Relaxed structures: SbTaP2I2

Hydrostatic pressure was applied to SbTaP2I2. The atoms and the lattice relaxed at each pressure.

SbTaP2I2 (P-6m2), at 0.5 GPa, relaxed in PBE+D3(BJ) (VASP):
{"group": "P-6m2", "cell": {"a": 3.811, "c": 12.469}, "sites": [["I", "2i", "2/3", "1/3", 0.1827], ["P", "2h", "1/3", "2/3", 0.4072], ["Sb", "1c", "1/3", "2/3", 0], ["Ta", "1f", "2/3", "1/3", 0.5]]}

SbTaP2I2 (P-6m2), at 1 GPa, relaxed in PBE+D3(BJ) (VASP):
{"group": "P-6m2", "cell": {"a": 3.801, "c": 12.382}, "sites": [["I", "2i", "2/3", "1/3", 0.184], ["P", "2h", "1/3", "2/3", 0.4064], ["Sb", "1c", "1/3", "2/3", 0], ["Ta", "1f", "2/3", "1/3", 0.5]]}

SbTaP2I2 (P-6m2), at 1.5 GPa, relaxed in PBE+D3(BJ) (VASP):
{"group": "P-6m2", "cell": {"a": 3.79, "c": 12.309}, "sites": [["I", "2i", "2/3", "1/3", 0.185], ["P", "2h", "1/3", "2/3", 0.4057], ["Sb", "1c", "1/3", "2/3", 0], ["Ta", "1f", "2/3", "1/3", 0.5]]}

SbTaP2I2 (P-6m2), at 2 GPa, relaxed in PBE+D3(BJ) (VASP):
{"group": "P-6m2", "cell": {"a": 3.78, "c": 12.245}, "sites": [["I", "2i", "2/3", "1/3", 0.1858], ["P", "2h", "1/3", "2/3", 0.405], ["Sb", "1c", "1/3", "2/3", 0], ["Ta", "1f", "2/3", "1/3", 0.5]]}
